Relaxed structures: MnCoPt2

In MnCoPt2, every Pt atom was replaced by Ni or Pd. Each began in the structure of MnCoPt2, and the atoms and the lattice relaxed within its symmetry.

MnCoPt2 (Pmmm), spin-polarized, relaxed in PBE (VASP):
{"group": "Pmmm", "cell": {"a": 2.747, "b": 3.711, "c": 5.48}, "sites": [["Co", "1c", 0, 0, 0.5], ["Mn", "1a", 0, 0, 0], ["Pt", "2t", 0.5, 0.5, 0.2543]]}

MnCoPd2 (Pmmm), spin-polarized, unstable to distortion according to a learned potential, relaxed in PBE (VASP):
{"group": "Pmmm", "cell": {"a": 2.756, "b": 3.688, "c": 5.49}, "sites": [["Co", "1c", 0, 0, 0.5], ["Mn", "1a", 0, 0, 0], ["Pd", "2t", 0.5, 0.5, 0.2553]]}

MnCoNi2 (Pmmm), held on the lattice of MnCoPt2, spin-polarized, relaxed in PBE (VASP):
{"group": "Pmmm", "cell": {"a": 2.747, "b": 3.711, "c": 5.48}, "sites": [["Co", "1c", 0, 0, 0.5], ["Mn", "1a", 0, 0, 0], ["Ni", "2t", 0.5, 0.5, 0.2658]]}
